Relaxed structures: NbMnPd14

One point defect at a time was put into NbMnPd14: Pd vacancy (site 2 of 5); Pd vacancy (site 3 of 5). The perfect cell has 32 atoms. Its lattice was held, and the atoms relaxed.

NbMnPd14 (P4/mmm), spin-polarized, relaxed in r2SCAN:
{"group": "P4/mmm", "cell": {"a": 5.551, "c": 7.796}, "sites": [["Mn", "1c", 0.5, 0.5, 0], ["Nb", "1a", 0, 0, 0], ["Pd", "1b", 0, 0, 0.5], ["Pd", "1d", 0.5, 0.5, 0.5], ["Pd", "2e", 0, 0.5, 0.5], ["Pd", "2f", 0, 0.5, 0], ["Pd", "8r", 0.2486, 0.2486, 0.2442]]}

NbMnPd14 (P4/mmm), spin-polarized, relaxed in r2SCAN+rVV10:
{"group": "P4/mmm", "cell": {"a": 5.524, "c": 7.766}, "sites": [["Mn", "1c", 0.5, 0.5, 0], ["Nb", "1a", 0, 0, 0], ["Pd", "1b", 0, 0, 0.5], ["Pd", "1d", 0.5, 0.5, 0.5], ["Pd", "2e", 0, 0.5, 0.5], ["Pd", "2f", 0, 0.5, 0], ["Pd", "8r", 0.2489, 0.2489, 0.2447]]}

A neutral Pd vacancy (site 2 of 5) in NbMnPd14 (P4/mmm), 32-atom cell, spin-polarized, relaxed in r2SCAN:
{"group": "I4/mmm", "cell": {"a": 7.85, "c": 15.592}, "sites": [["Mn", "4e", 0, 0, 0.2509], ["Nb", "4d", 0, 0.5, 0.25], ["Pd", "2a", 0, 0, 0], ["Pd", "4c", 0, 0.5, 0], ["Pd", "8f", 0.25, 0.25, 0.25], ["Pd", "8h", 0.2498, 0.2498, 0], ["Pd", "16n", 0, 0.2499, 0.3739], ["Pd", "16n", 0, 0.2522, 0.1281]]}

A neutral Pd vacancy (site 2 of 5) in NbMnPd14 (P4/mmm), 32-atom cell, spin-polarized, relaxed in PBEsol:
{"group": "I4/mmm", "cell": {"a": 7.769, "c": 15.488}, "sites": [["Mn", "4e", 0, 0, 0.2509], ["Nb", "4d", 0, 0.5, 0.25], ["Pd", "2a", 0, 0, 0], ["Pd", "4c", 0, 0.5, 0], ["Pd", "8f", 0.25, 0.25, 0.25], ["Pd", "8h", 0.2499, 0.2499, 0], ["Pd", "16n", 0, 0.2486, 0.3741], ["Pd", "16n", 0, 0.2512, 0.1279]]}

A neutral Pd vacancy (site 2 of 5) in NbMnPd14 (P4/mmm), 32-atom cell, spin-polarized, relaxed in r2SCAN+rVV10:
{"group": "I4/mmm", "cell": {"a": 7.812, "c": 15.533}, "sites": [["Mn", "4e", 0, 0, 0.2508], ["Nb", "4d", 0, 0.5, 0.25], ["Pd", "2a", 0, 0, 0], ["Pd", "4c", 0, 0.5, 0], ["Pd", "8f", 0.25, 0.25, 0.25], ["Pd", "8h", 0.2499, 0.2499, 0.5], ["Pd", "16n", 0, 0.2492, 0.3743], ["Pd", "16n", 0, 0.252, 0.1279]]}

A neutral Pd vacancy (site 3 of 5) in NbMnPd14 (P4/mmm), 32-atom cell, spin-polarized, relaxed in r2SCAN:
{"group": "Fmmm", "cell": {"a": 11.102, "b": 11.102, "c": 15.592}, "sites": [["Mn", "8c", 0, 0.25, 0.25], ["Nb", "8d", 0.25, 0, 0.25], ["Pd", "4b", 0, 0, 0.5], ["Pd", "8e", 0.25, 0.25, 0], ["Pd", "8f", 0.25, 0.25, 0.25], ["Pd", "8g", 0.2464, 0, 0], ["Pd", "8h", 0, 0.2488, 0], ["Pd", "8i", 0, 0, 0.2491], ["Pd", "32p", 0.1247, 0.1237, 0.1265], ["Pd", "32p", 0.1262, 0.1239, 0.3724]]}

A neutral Pd vacancy (site 3 of 5) in NbMnPd14 (P4/mmm), 32-atom cell, spin-polarized, relaxed in PBEsol:
{"group": "Fmmm", "cell": {"a": 10.986, "b": 10.986, "c": 15.488}, "sites": [["Mn", "8c", 0, 0.25, 0.25], ["Nb", "8d", 0.25, 0, 0.25], ["Pd", "4b", 0, 0, 0.5], ["Pd", "8e", 0.25, 0.25, 0], ["Pd", "8f", 0.25, 0.25, 0.25], ["Pd", "8g", 0.2461, 0, 0], ["Pd", "8h", 0, 0.248, 0], ["Pd", "8i", 0, 0, 0.2493], ["Pd", "32p", 0.1242, 0.1241, 0.1265], ["Pd", "32p", 0.1257, 0.1246, 0.3728]]}

A neutral Pd vacancy (site 3 of 5) in NbMnPd14 (P4/mmm), 32-atom cell, spin-polarized, relaxed in r2SCAN+rVV10:
{"group": "Fmmm", "cell": {"a": 11.047, "b": 11.047, "c": 15.533}, "sites": [["Mn", "8c", 0, 0.25, 0.25], ["Nb", "8d", 0.25, 0, 0.25], ["Pd", "4b", 0, 0, 0.5], ["Pd", "8e", 0.25, 0.25, 0], ["Pd", "8f", 0.25, 0.25, 0.25], ["Pd", "8g", 0.246, 0, 0], ["Pd", "8h", 0, 0.2484, 0], ["Pd", "8i", 0, 0, 0.2492], ["Pd", "32p", 0.1244, 0.1237, 0.1262], ["Pd", "32p", 0.1261, 0.1241, 0.3727]]}
